Relaxed structures: AlWMo

Films of AlWMo with (100) faces were cut to different thicknesses. Each has the bulk's composition, and bare surfaces. The in-plane lattice was held at the bulk's, and all atoms relaxed.

AlWMo (I4mm), relaxed in r2SCAN (VASP):
{"group": "I4mm", "cell": {"a": 3.246, "c": 8.836}, "sites": [["Al", "2a", 0, 0, 0.0003], ["Mo", "2a", 0, 0, 0.6752], ["W", "2a", 0, 0, 0.3244]]}

The (100) surface of AlWMo (I4mm), 4.8 Å film, relaxed in r2SCAN (VASP):
9
Lattice="8.8353 0 0 0 3.246 0 0 0 16.2271" pbc="T T F"
Al 4.349 1.623 6.433
Mo 1.6 1.623 6.523
W 7.372 1.623 6.921
Al 0.21 0 8.114
W 2.839 0 8.114
Mo 5.652 0 8.114
W 7.372 1.623 9.306
Mo 1.6 1.623 9.704
Al 4.349 1.623 9.794

The (100) surface of AlWMo (I4mm), 4.8 Å film, relaxed in PBEsol (VASP):
9
Lattice="8.8136 0 0 0 3.2289 0 0 0 16.2271" pbc="T T F"
Al 4.346 1.614 6.423
Mo 1.589 1.614 6.539
W 7.352 1.614 6.919
Al 0.209 0 8.114
W 2.839 0 8.114
Mo 5.631 0 8.114
W 7.352 1.614 9.308
Mo 1.589 1.614 9.688
Al 4.346 1.614 9.805

The (100) surface of AlWMo (I4mm), 6.5 Å film, relaxed in r2SCAN (VASP):
12
Lattice="8.8353 0 0 0 3.246 0 0 0 17.8407" pbc="T T F"
Al 4.419 1.623 6.3
Mo 1.782 1.623 6.614
W 7.055 1.623 6.66
Al 0.009 0 7.946
W 2.965 0 8.058
Mo 5.857 0 8.08
Mo 1.44 1.623 9.76
W 7.383 1.623 9.783
Al 4.427 1.623 9.894
W 2.637 0 11.18
Mo 6.2 0 11.227
Al 0.002 0 11.54

The (100) surface of AlWMo (I4mm), 6.5 Å film, relaxed in PBEsol (VASP):
12
Lattice="8.8136 0 0 0 3.2289 0 0 0 17.8407" pbc="T T F"
Al 4.405 1.614 6.3
Mo 1.758 1.614 6.626
W 7.061 1.614 6.672
Al 0.014 0 7.972
W 2.95 0 8.062
Mo 5.847 0 8.076
Mo 1.44 1.614 9.765
W 7.357 1.614 9.779
Al 4.421 1.614 9.869
W 2.654 0 11.169
Mo 6.164 0 11.215
Al 8.812 0 11.541

The (100) surface of AlWMo (I4mm), 8.1 Å film, relaxed in r2SCAN (VASP):
15
Lattice="8.8353 0 0 0 3.246 0 0 0 19.4543" pbc="T T F"
Al 4.416 1.623 6.447
Mo 1.433 1.623 6.66
W 7.405 1.623 6.749
W 2.865 0 8.001
Mo 5.934 0 8.015
Al 0.023 0 8.336
Mo 1.623 1.623 9.727
Al 4.416 1.623 9.727
W 7.237 1.623 9.727
Al 0.023 0 11.118
Mo 5.934 0 11.44
W 2.865 0 11.454
W 7.405 1.623 12.705
Mo 1.433 1.623 12.794
Al 4.416 1.623 13.007

The (100) surface of AlWMo (I4mm), 8.1 Å film, relaxed in PBEsol (VASP):
15
Lattice="8.8136 0 0 0 3.2289 0 0 0 19.4543" pbc="T T F"
Al 4.404 1.614 6.448
Mo 1.4 1.614 6.682
W 7.416 1.614 6.765
W 2.858 0 8.004
Mo 5.919 0 8.013
Al 0.024 0 8.351
Mo 1.631 1.614 9.727
Al 4.409 1.614 9.727
W 7.208 1.614 9.727
Al 0.024 0 11.103
Mo 5.919 0 11.441
W 2.858 0 11.45
W 7.416 1.614 12.69
Mo 1.4 1.614 12.772
Al 4.404 1.614 13.006
